Relaxed structures: Y5Ag

Films of Y5Ag were cut with (110) or (101) faces. Each has the bulk's composition, and bare surfaces. The in-plane lattice was held at the bulk's, and all atoms relaxed.

The (101) surface of Y5Ag (P4/mmm), 13.6 Å film, relaxed in r2SCAN:
24
Lattice="14.7016 0 0 0 3.5727 0 0 0 25.724" pbc="T T F"
Y 9.039 0 6.661
Y 1.856 1.786 6.762
Y 13.594 0 7.565
Ag 6.72 1.786 7.734
Y 4.271 0 8.842
Y 10.734 1.786 9.011
Y 7.792 0 9.911
Y 1.128 1.786 9.907
Y 12.868 0 11.108
Ag 5.493 1.786 11.132
Y 3.293 0 12.366
Y 9.936 1.786 12.369
Y 6.889 0 13.358
Y 0.246 1.786 13.355
Y 12.016 0 14.616
Ag 4.689 1.786 14.592
Y 2.39 0 15.813
Y 9.054 1.786 15.817
Y 14.15 1.786 16.713
Y 5.912 0 16.882
Ag 3.462 1.786 17.99
Y 11.29 0 18.159
Y 8.327 1.786 18.962
Y 1.144 0 19.063

The (101) surface of Y5Ag (P4/mmm), 13.6 Å film, relaxed in PBEsol:
24
Lattice="14.1966 0 0 0 3.5201 0 0 0 25.724" pbc="T T F"
Y 8.801 0 6.715
Y 1.893 1.76 6.829
Y 13.178 0 7.667
Ag 6.521 1.76 7.785
Y 4.118 0 8.921
Y 10.417 1.76 9.047
Y 7.592 0 9.953
Y 1.097 1.76 9.953
Y 12.458 0 11.137
Ag 5.319 1.76 11.181
Y 9.63 1.76 12.343
Y 3.116 0 12.37
Y 6.717 0 13.354
Y 0.203 1.76 13.38
Ag 4.514 1.76 14.543
Y 11.571 0 14.587
Y 2.24 0 15.771
Y 8.735 1.76 15.771
Y 13.612 1.76 16.677
Y 5.714 0 16.803
Ag 3.312 1.76 17.939
Y 10.851 0 18.057
Y 7.939 1.76 18.895
Y 1.032 0 19.009
